Relaxed structures: KBa2BiO

In KBa2BiO, a fraction x of the Bi atoms was replaced by Sb. Every composition used one cell of 15 atoms with 3 of these sites, and the atoms and the lattice relaxed.

KBa2BiO (C2/m), relaxed in HSE06 (VASP):
{"group": "C2/m", "cell": {"a": 7.674, "b": 7.671, "c": 5.336, "beta": 90.01}, "sites": [["Ba", "4f", 0.25, 0.25, 0.5], ["Bi", "2b", 0, 0.5, 0], ["K", "2a", 0, 0, 0], ["O", "2c", 0, 0, 0.5]]}

KBa2BiO (started in C2/m), relaxed in PBEsol (VASP):
{"group": "P4/mmm", "cell": {"a": 5.363, "c": 5.276}, "sites": [["Ba", "2e", 0, 0.5, 0.5], ["Bi", "1c", 0.5, 0.5, 0], ["K", "1a", 0, 0, 0], ["O", "1b", 0, 0, 0.5]]}

KBa2BiO (started in C2/m), relaxed in r2SCAN (VASP):
{"group": "P4/mmm", "cell": {"a": 5.432, "c": 5.328}, "sites": [["Ba", "2e", 0, 0.5, 0.5], ["Bi", "1c", 0.5, 0.5, 0], ["K", "1a", 0, 0, 0], ["O", "1b", 0, 0, 0.5]]}

K3Ba6Bi2SbO3 (C2/m), relaxed in PBEsol (VASP):
{"group": "C2/m", "cell": {"a": 12.956, "b": 7.571, "c": 9.216, "beta": 90.99}, "sites": [["Ba", "4f", 0.25, 0.25, 0.5], ["Ba", "8j", 0.0823, 0.2491, 0.8314], ["Bi", "4i", 0.1668, 0.5, 0.1665], ["K", "2d", 0, 0.5, 0.5], ["K", "4i", 0.1669, 0, 0.1668], ["O", "2a", 0, 0, 0], ["O", "4i", 0.1665, 0.5, 0.6663], ["Sb", "2c", 0, 0, 0.5]]}

K3Ba6Bi2SbO3 (C2/m), relaxed in r2SCAN (VASP):
{"group": "C2/m", "cell": {"a": 13.099, "b": 7.669, "c": 9.326, "beta": 91.15}, "sites": [["Ba", "4f", 0.25, 0.25, 0.5], ["Ba", "8j", 0.0824, 0.2492, 0.8316], ["Bi", "4i", 0.1668, 0.5, 0.1666], ["K", "2d", 0, 0.5, 0.5], ["K", "4i", 0.1668, 0, 0.1669], ["O", "2a", 0, 0, 0], ["O", "4i", 0.1665, 0.5, 0.6662], ["Sb", "2c", 0, 0, 0.5]]}

K3Ba6BiSb2O3 (C2/m), relaxed in PBEsol (VASP):
{"group": "C2/m", "cell": {"a": 12.916, "b": 7.557, "c": 9.194, "beta": 91.11}, "sites": [["Ba", "4e", 0.25, 0.25, 0], ["Ba", "8j", 0.0845, 0.2491, 0.3353], ["Bi", "2b", 0, 0.5, 0], ["K", "2a", 0, 0, 0], ["K", "4i", 0.1663, 0.5, 0.6666], ["O", "2d", 0, 0.5, 0.5], ["O", "4i", 0.1669, 0, 0.167], ["Sb", "4i", 0.1666, 0, 0.6666]]}

K3Ba6BiSb2O3 (C2/m), relaxed in r2SCAN (VASP):
{"group": "C2/m", "cell": {"a": 13.06, "b": 7.656, "c": 9.304, "beta": 91.25}, "sites": [["Ba", "4e", 0.25, 0.25, 0], ["Ba", "8j", 0.0843, 0.2492, 0.3351], ["Bi", "2b", 0, 0.5, 0], ["K", "2a", 0, 0, 0], ["K", "4i", 0.1665, 0.5, 0.6665], ["O", "2d", 0, 0.5, 0.5], ["O", "4i", 0.1668, 0, 0.1671], ["Sb", "4i", 0.1666, 0, 0.6666]]}

KBa2SbO (C2/m), relaxed in HSE06 (VASP):
{"group": "C2/m", "cell": {"a": 7.632, "b": 7.63, "c": 5.275, "beta": 90.01}, "sites": [["Ba", "4f", 0.25, 0.25, 0.5], ["K", "2a", 0, 0, 0], ["O", "2c", 0, 0, 0.5], ["Sb", "2b", 0, 0.5, 0]]}

KBa2SbO (started in C2/m), relaxed in PBEsol (VASP):
{"group": "P4/mmm", "cell": {"a": 5.335, "c": 5.216}, "sites": [["Ba", "2e", 0, 0.5, 0.5], ["K", "1a", 0, 0, 0], ["O", "1b", 0, 0, 0.5], ["Sb", "1c", 0.5, 0.5, 0]]}

KBa2SbO (started in C2/m), relaxed in r2SCAN (VASP):
{"group": "P4/mmm", "cell": {"a": 5.404, "c": 5.271}, "sites": [["Ba", "2e", 0, 0.5, 0.5], ["K", "1a", 0, 0, 0], ["O", "1b", 0, 0, 0.5], ["Sb", "1c", 0.5, 0.5, 0]]}
